Relaxed structures: Y3IrPdAgIn3

In Y3IrPdAgIn3, one In atom in 9 was replaced by Mg or Sn. All runs used one cell of 27 atoms, in which the atoms and the lattice relaxed.

Y3IrPdAgIn3 (P3), relaxed in r2SCAN:
{"group": "P3", "cell": {"a": 7.8, "c": 3.764}, "sites": [["Ag", "1c", "2/3", "1/3", 0], ["In", "3d", 0.3996, 0.3396, 0.5], ["Ir", "1a", 0, 0, 0.5], ["Pd", "1b", "1/3", "2/3", 0.4999], ["Y", "3d", 0.0662, 0.3155, 0]]}

Y3IrPdAgIn3 (P3), relaxed in PBEsol:
{"group": "P3", "cell": {"a": 7.72, "c": 3.729}, "sites": [["Ag", "1b", "1/3", "2/3", 0], ["In", "3d", 0.0605, 0.6611, 0.5], ["Ir", "1a", 0, 0, 0.5], ["Pd", "1c", "2/3", "1/3", 0.5001], ["Y", "3d", 0.317, 0.0667, 0]]}

Y3IrPdAgIn3 (P3), relaxed in HSE06:
{"group": "P3", "cell": {"a": 7.821, "c": 3.753}, "sites": [["Ag", "1b", "1/3", "2/3", 0.9999], ["In", "3d", 0.0593, 0.6606, 0.5], ["Ir", "1a", 0, 0, 0.5001], ["Pd", "1c", "2/3", "1/3", 0.5002], ["Y", "3d", 0.314, 0.0659, 0]]}

Mg substituting for In in Y3IrPdAgIn3 (P3), 1 in 9, relaxed in r2SCAN:
27
Lattice="3.8877 6.7379 -3.7928 3.8748 -6.7288 -3.79 -7.7624 -0.0067 -3.7913" pbc="T T T"
Ir -0.001 -0.005 -9.474
In 2.871 0.448 -9.484
In -1.786 2.272 -9.459
In -1.082 -2.69 -9.434
Y -3.208 -4.625 -7.598
Ag -0.022 -4.472 -7.586
Y 1.512 -1.662 -7.591
Y 5.578 -0.465 -7.587
Y -2.197 -0.445 -7.57
Y 0.697 2.106 -7.562
Ag 3.888 2.245 -7.566
Y -2.39 5.064 -7.58
In 2.056 -4.444 -5.697
Mg -1.02 -2.733 -5.676
Pd -3.858 -2.245 -5.678
Pd 3.881 -2.247 -5.684
Ir -0.01 -0.032 -5.68
In -4.89 0.423 -5.698
In 2.883 0.411 -5.67
In -1.809 2.289 -5.696
In 2.799 4.053 -5.745
Pd -0.011 4.49 -5.699
Y 1.51 -1.677 -3.784
Y -2.202 -0.436 -3.801
Y 0.701 2.128 -3.797
Ag 3.859 2.288 -3.804
Ir 0.013 0.005 -1.907

Mg substituting for In in Y3IrPdAgIn3 (P3), 1 in 9, relaxed in PBEsol:
27
Lattice="3.848 6.6689 -3.7579 3.8363 -6.6606 -3.7551 -7.6846 -0.006 -3.7568" pbc="T T T"
In -1.066 -2.663 -9.354
Ir 0.001 -0.005 -9.388
In 2.839 0.439 -9.396
In -1.768 2.246 -9.374
Y -3.171 -4.568 -7.528
Ag -0.021 -4.425 -7.512
Y 1.503 -1.653 -7.521
Y 5.513 -0.462 -7.518
Y -2.184 -0.442 -7.505
Y 0.691 2.092 -7.492
Ag 3.848 2.22 -7.498
Y -2.359 5.004 -7.514
In 2.776 4.012 -5.688
In 2.039 -4.403 -5.643
Mg -1.017 -2.699 -5.621
Pd -3.822 -2.22 -5.624
Pd 3.842 -2.226 -5.631
Ir -0.009 -0.024 -5.626
In -4.843 0.424 -5.646
In 2.851 0.407 -5.619
In -1.794 2.261 -5.643
Pd -0.009 4.443 -5.649
Y -2.191 -0.431 -3.763
Y 0.697 2.118 -3.763
Ag 3.823 2.261 -3.771
Y 1.505 -1.668 -3.747
Ir 0.01 0.006 -1.891

Mg substituting for In in Y3IrPdAgIn3 (P3), 1 in 9, relaxed in HSE06:
27
Lattice="3.8997 6.7748 -3.7752 3.8825 -6.7632 -3.7724 -7.7812 -0.0092 -3.7729" pbc="T T T"
In -1.084 -2.703 -9.391
Ir -0.002 -0.012 -9.427
In 2.875 0.438 -9.433
In -1.778 2.279 -9.422
Y -3.216 -4.676 -7.565
Y 1.509 -1.668 -7.553
Y 5.601 -0.464 -7.552
Ag -0.03 -4.492 -7.533
Y -2.193 -0.439 -7.54
Y 0.692 2.099 -7.52
Ag 3.896 2.263 -7.537
Y -2.398 5.095 -7.544
In 2.075 -4.473 -5.669
Pd -3.886 -2.251 -5.654
Pd 3.891 -2.259 -5.653
Ir -0.009 -0.025 -5.651
In -4.899 0.425 -5.671
In 2.887 0.407 -5.651
In -1.815 2.301 -5.663
In 2.804 4.085 -5.721
Pd -0.011 4.509 -5.675
Mg -1.028 -2.722 -5.644
Y 1.514 -1.677 -3.769
Y -2.201 -0.426 -3.776
Y 0.707 2.129 -3.782
Ag 3.873 2.301 -3.797
Ir 0.021 0.001 -1.903

Sn substituting for In in Y3IrPdAgIn3 (P3), 1 in 9, relaxed in r2SCAN:
27
Lattice="3.8945 6.756 -3.7578 3.9058 -6.7628 -3.7582 -7.7996 0.0064 -3.7574" pbc="T T T"
In -1.091 -2.698 -9.459
Ir 0.005 0.005 -9.401
In 2.883 0.389 -9.38
In -1.771 2.308 -9.405
Y -3.159 -4.618 -7.521
Ag -0.001 -4.496 -7.511
Y 1.476 -1.704 -7.522
Y -2.204 -0.455 -7.538
Y 5.583 -0.423 -7.514
Y 0.715 2.132 -7.507
Ag 3.891 2.266 -7.497
Y -2.399 5.076 -7.517
In 2.125 -4.468 -5.623
Sn -1.09 -2.688 -5.624
Pd 3.898 -2.259 -5.647
Pd -3.881 -2.243 -5.638
Ir -0.009 -0.01 -5.639
In -4.91 0.41 -5.639
In 2.867 0.387 -5.649
In -1.801 2.288 -5.64
In 2.797 4.071 -5.585
Pd -0.005 4.501 -5.624
Y 0.705 2.12 -3.762
Ag 3.913 2.225 -3.783
Y 1.489 -1.691 -3.75
Y -2.215 -0.435 -3.737
Ir -0.003 -0.001 -1.869

Sn substituting for In in Y3IrPdAgIn3 (P3), 1 in 9, relaxed in PBEsol:
27
Lattice="3.8488 6.6748 -3.7397 3.8584 -6.6805 -3.7399 -7.7067 0.0055 -3.7393" pbc="T T T"
In -1.069 -2.668 -9.412
Ir 0.005 0.005 -9.356
In -1.755 2.274 -9.356
In 2.848 0.399 -9.334
Y -3.125 -4.552 -7.484
Ag -0.001 -4.442 -7.479
Y 1.469 -1.686 -7.487
Y -2.184 -0.459 -7.501
Y 5.509 -0.422 -7.476
Y 0.706 2.116 -7.47
Ag 3.845 2.24 -7.455
Y -2.358 5.014 -7.48
In 2.088 -4.418 -5.597
Sn -1.068 -2.664 -5.597
Pd -3.833 -2.217 -5.611
Pd 3.853 -2.231 -5.621
Ir -0.01 -0.014 -5.612
In -4.855 0.412 -5.615
In 2.829 0.39 -5.619
In -1.784 2.254 -5.617
In 2.772 4.021 -5.559
Pd -0.005 4.449 -5.597
Ag 3.865 2.199 -3.765
Y 1.48 -1.675 -3.731
Y -2.196 -0.439 -3.72
Y 0.692 2.104 -3.744
Ir -0.003 0.001 -1.859

Sn substituting for In in Y3IrPdAgIn3 (P3), 1 in 9, relaxed in HSE06:
27
Lattice="3.911 6.7863 -3.7296 3.9229 -6.7933 -3.7299 -7.8335 0.0068 -3.7293" pbc="T T T"
In -1.101 -2.703 -9.374
Ir 0.003 0.002 -9.331
In 2.889 0.373 -9.309
In -1.775 2.321 -9.343
Y -3.17 -4.651 -7.461
Y 1.472 -1.708 -7.462
Y -2.208 -0.444 -7.48
Y 5.619 -0.426 -7.46
Y 0.711 2.13 -7.454
Y -2.421 5.1 -7.461
Ag -0.001 -4.515 -7.434
In 2.154 -4.485 -5.58
Sn -1.107 -2.687 -5.582
Pd -3.895 -2.254 -5.595
Pd 3.917 -2.267 -5.604
Ir -0.011 -0.011 -5.596
In -4.931 0.404 -5.589
In 2.879 0.384 -5.614
In -1.803 2.301 -5.59
In 2.807 4.093 -5.559
Pd -0.004 4.517 -5.584
Ag 3.926 2.239 -3.753
Ag -0.004 -4.51 -3.733
Y 1.491 -1.689 -3.725
Y -2.217 -0.427 -3.708
Y 0.713 2.118 -3.734
Ir -0.001 -0.001 -1.854
